Monoclinic Rb5InC2O6F2 from first principles

Rb5InC2O6F2 was modelled from Tl3CO3F (P21/m) by replacing 83.3% of the Tl by Rb in an ordered pattern, then replacing Tl by In.

The geometry is from r2SCAN (500 eV cutoff) under symmetry constraints. Values from the hybrid HSE06 and PBEsol follow a separate relaxation.

Computing times, on virtual CPUs of a shared Intel Xeon server
Method | k-points | One run
r2SCAN | 4×4×4 | 3.3 min on 1 CPU
PBEsol | 4×4×4 | 1.7 min on 1 CPU
HSE06 | 3×3×3 | 1.9 min on 2 CPUs
HISS+SOC | 3×3×3 | 3.5 min on 12 CPUs
One run is the wall time to compute the 16-atom cell from scratch, at fixed geometry with those k-points, plus any analysis of its bands, orbitals and charges, which differs between methods. Semilocal runs correct the energies, forces and stresses of HSE06 and HISS+SOC for a coarse k-mesh, and a single run's time leaves them out.

The formation energy's elemental references include diamond-cubic C. The HSE06 k-mesh is coarse, which can put its gap about 0.05 eV off.

The crystal is monoclinic, Pm (No. 6), with a = 7.450 Å, b = 6.006 Å, c = 7.573 Å, β = 117.6°. Its sites are C 1a (0.358, 0, 0.676), 1b (0.626, 1/2, 0.298); O 1a (0.354, 0, 0.844), 1b (0.666, 1/2, 0.150), 1a (0.190, 0, 0.509), 1b (0.767, 1/2, 0.478), 1a (0.531, 0, 0.672), 1b (0.436, 1/2, 0.263); F 2c (0.026, 0.265, 0.012); Rb 1a (0.357, 0, 0.236), 1b (0.644, 1/2, 0.775), 1a (0.919, 0, 0.676), 1b (0.104, 1/2, 0.371), 1a (0.783, 0, 0.106); In 1b (0.214, 1/2, 0.921).

Property | Method and value
Band gap (eV) | r2SCAN gives 3.89, HSE06 gives 4.38, PBEsol gives 3.50
Formation energy (eV/atom) | r2SCAN gives −2.004, HSE06 gives −1.881, PBEsol gives −1.878
Volume per atom (Å³) | r2SCAN gives 18.76, HSE06 gives 19.63, PBEsol gives 18.57
Long-wavelength refractive index | r2SCAN gives 1.61, PBEsol gives 1.66

In r2SCAN the gap is indirect; the valence edge is mainly In s and O p.

At 0 K, r2SCAN finds it unstable, with imaginary vibration at the zone centre (down to 90i cm⁻¹).